Relaxed structures: C10H4F2O2S

In C10H4F2O2S, every S atom was replaced by Se or Te. Each began in the structure of C10H4F2O2S, and the atoms and the lattice relaxed within its symmetry.

C10H4F2O2S (Pnma), relaxed in HSE06+D3 (VASP):
{"group": "Pnma", "cell": {"a": 19.93, "b": 11.511, "c": 3.791}, "sites": [["C", "8d", 0.0108, 0.1897, 0.3079], ["C", "8d", 0.0663, 0.1317, 0.1832], ["C", "8d", 0.1223, 0.1895, 0.0552], ["C", "8d", 0.2117, 0.6424, 0.214], ["C", "8d", 0.2295, 0.1886, 0.8268], ["F", "8d", 0.0679, 0.0146, 0.1814], ["H", "8d", 0.0316, 0.6409, 0.5955], ["H", "8d", 0.1983, 0.5521, 0.1865], ["O", "8d", 0.1748, 0.1249, 0.9318], ["S", "4c", 0.1568, 0.75, 0.1086]]}

C10H4F2O2S (Pnma), relaxed in rVV10 (our DFT code):
{"group": "Pnma", "cell": {"a": 19.862, "b": 11.487, "c": 3.673}, "sites": [["C", "8d", 0.009, 0.1891, 0.3118], ["C", "8d", 0.0653, 0.1307, 0.1845], ["C", "8d", 0.1222, 0.1889, 0.0539], ["C", "8d", 0.2087, 0.6407, 0.2131], ["C", "8d", 0.2315, 0.188, 0.8233], ["F", "8d", 0.0669, 0.0114, 0.181], ["H", "8d", 0.0342, 0.6399, 0.5907], ["H", "8d", 0.1951, 0.5498, 0.1851], ["O", "8d", 0.1755, 0.1229, 0.9255], ["S", "4c", 0.1521, 0.75, 0.1075]]}

C10H4F2O2S (Pnma), relaxed in r2SCAN+D3(BJ) (our DFT code):
{"group": "Pnma", "cell": {"a": 19.817, "b": 11.529, "c": 3.689}, "sites": [["C", "8d", 0.0096, 0.1897, 0.3093], ["C", "8d", 0.0657, 0.1317, 0.1825], ["C", "8d", 0.1223, 0.1895, 0.0529], ["C", "8d", 0.2101, 0.642, 0.2111], ["C", "8d", 0.2303, 0.1886, 0.8229], ["F", "8d", 0.0673, 0.0149, 0.1788], ["H", "8d", 0.0333, 0.641, 0.5933], ["H", "8d", 0.1966, 0.5519, 0.1842], ["O", "8d", 0.1751, 0.1245, 0.9264], ["S", "4c", 0.1542, 0.75, 0.105]]}

C10H4F2O2S (Pnma), relaxed in r2SCAN+rVV10 (our DFT code):
{"group": "Pnma", "cell": {"a": 19.743, "b": 11.5, "c": 3.647}, "sites": [["C", "8d", 0.0086, 0.1895, 0.3108], ["C", "8d", 0.0649, 0.1314, 0.1829], ["C", "8d", 0.1218, 0.1894, 0.0522], ["C", "8d", 0.2099, 0.6417, 0.2095], ["C", "8d", 0.2302, 0.1885, 0.8209], ["F", "8d", 0.0667, 0.0142, 0.1786], ["H", "8d", 0.0346, 0.6406, 0.5914], ["H", "8d", 0.1962, 0.5513, 0.1827], ["O", "8d", 0.1747, 0.1241, 0.9238], ["S", "4c", 0.1538, 0.75, 0.1034]]}

C10H4F2O2Se (Pnma), relaxed in rVV10 (our DFT code):
{"group": "Pnma", "cell": {"a": 20.126, "b": 11.392, "c": 3.767}, "sites": [["C", "8d", 0.0105, 0.1885, 0.3148], ["C", "8d", 0.0655, 0.1296, 0.1835], ["C", "8d", 0.1211, 0.1884, 0.0494], ["C", "8d", 0.2129, 0.6351, 0.2182], ["C", "8d", 0.2293, 0.1872, 0.8204], ["F", "8d", 0.0669, 0.0093, 0.1791], ["H", "8d", 0.0317, 0.6389, 0.5841], ["H", "8d", 0.2018, 0.5423, 0.1963], ["O", "8d", 0.173, 0.1226, 0.9164], ["Se", "4c", 0.1493, 0.75, 0.1016]]}

C10H4F2O2Se (Pnma), relaxed in r2SCAN+D3(BJ) (our DFT code):
{"group": "Pnma", "cell": {"a": 20.015, "b": 11.442, "c": 3.795}, "sites": [["C", "8d", 0.0113, 0.1892, 0.3179], ["C", "8d", 0.0657, 0.1308, 0.1817], ["C", "8d", 0.1206, 0.1891, 0.0433], ["C", "8d", 0.2156, 0.6368, 0.1938], ["C", "8d", 0.227, 0.1878, 0.8035], ["F", "8d", 0.0673, 0.013, 0.1772], ["H", "8d", 0.0303, 0.6401, 0.5769], ["H", "8d", 0.2045, 0.545, 0.1724], ["O", "8d", 0.1718, 0.1242, 0.9075], ["Se", "4c", 0.1532, 0.75, 0.0729]]}

C10H4F2O2Se (Pnma), relaxed in r2SCAN+rVV10 (our DFT code):
{"group": "Pnma", "cell": {"a": 19.974, "b": 11.402, "c": 3.747}, "sites": [["C", "8d", 0.0109, 0.1889, 0.3165], ["C", "8d", 0.0654, 0.1303, 0.179], ["C", "8d", 0.1205, 0.1889, 0.0391], ["C", "8d", 0.215, 0.6363, 0.1918], ["C", "8d", 0.2272, 0.1876, 0.7995], ["F", "8d", 0.0671, 0.0121, 0.1739], ["H", "8d", 0.0309, 0.6396, 0.5775], ["H", "8d", 0.2038, 0.5441, 0.1709], ["O", "8d", 0.1718, 0.1237, 0.9013], ["Se", "4c", 0.1523, 0.75, 0.0725]]}

C10H4F2O2Te (Pnma), relaxed in HSE06+D3 (VASP):
{"group": "Pnma", "cell": {"a": 20.28, "b": 11.304, "c": 4.159}, "sites": [["C", "8d", 0.0165, 0.1885, 0.3379], ["C", "8d", 0.0668, 0.1294, 0.1851], ["C", "8d", 0.1177, 0.1885, 0.0309], ["C", "8d", 0.2192, 0.1866, 0.7699], ["C", "8d", 0.2267, 0.6307, 0.158], ["F", "8d", 0.0679, 0.0101, 0.1808], ["H", "8d", 0.0219, 0.6389, 0.5427], ["H", "8d", 0.2198, 0.5363, 0.147], ["O", "8d", 0.1652, 0.1242, 0.8802], ["Te", "4c", 0.1572, 0.75, 0.0137]]}

C10H4F2O2Te (Pnma), relaxed in rVV10 (our DFT code):
{"group": "Pnma", "cell": {"a": 20.195, "b": 11.223, "c": 4.036}, "sites": [["C", "8d", 0.015, 0.1875, 0.3416], ["C", "8d", 0.066, 0.1278, 0.1824], ["C", "8d", 0.1176, 0.1876, 0.0218], ["C", "8d", 0.2209, 0.1859, 0.7542], ["C", "8d", 0.224, 0.6282, 0.1443], ["F", "8d", 0.067, 0.0056, 0.1758], ["H", "8d", 0.0239, 0.6372, 0.5348], ["H", "8d", 0.2169, 0.5326, 0.1329], ["O", "8d", 0.1654, 0.1216, 0.8618], ["Te", "4c", 0.1521, 0.75, 0.9987]]}

C10H4F2O2Te (Pnma), relaxed in r2SCAN+D3(BJ) (our DFT code):
{"group": "Pnma", "cell": {"a": 20.196, "b": 11.24, "c": 4.069}, "sites": [["C", "8d", 0.0151, 0.188, 0.3343], ["C", "8d", 0.066, 0.1286, 0.1793], ["C", "8d", 0.1174, 0.1881, 0.0227], ["C", "8d", 0.2196, 0.1863, 0.7607], ["C", "8d", 0.2256, 0.6296, 0.15], ["F", "8d", 0.0672, 0.0087, 0.1731], ["H", "8d", 0.0236, 0.6381, 0.5454], ["H", "8d", 0.2188, 0.5346, 0.1391], ["O", "8d", 0.165, 0.1229, 0.8686], ["Te", "4c", 0.1551, 0.75, 0.0062]]}

C10H4F2O2Te (Pnma), relaxed in r2SCAN+rVV10 (our DFT code):
{"group": "Pnma", "cell": {"a": 20.144, "b": 11.215, "c": 4.017}, "sites": [["C", "8d", 0.0147, 0.1879, 0.3355], ["C", "8d", 0.0658, 0.1283, 0.1787], ["C", "8d", 0.1174, 0.188, 0.0205], ["C", "8d", 0.22, 0.1862, 0.7572], ["C", "8d", 0.225, 0.6292, 0.147], ["F", "8d", 0.067, 0.0081, 0.1717], ["H", "8d", 0.0243, 0.6377, 0.5429], ["H", "8d", 0.218, 0.534, 0.1364], ["O", "8d", 0.1651, 0.1225, 0.8639], ["Te", "4c", 0.1542, 0.75, 0.0035]]}
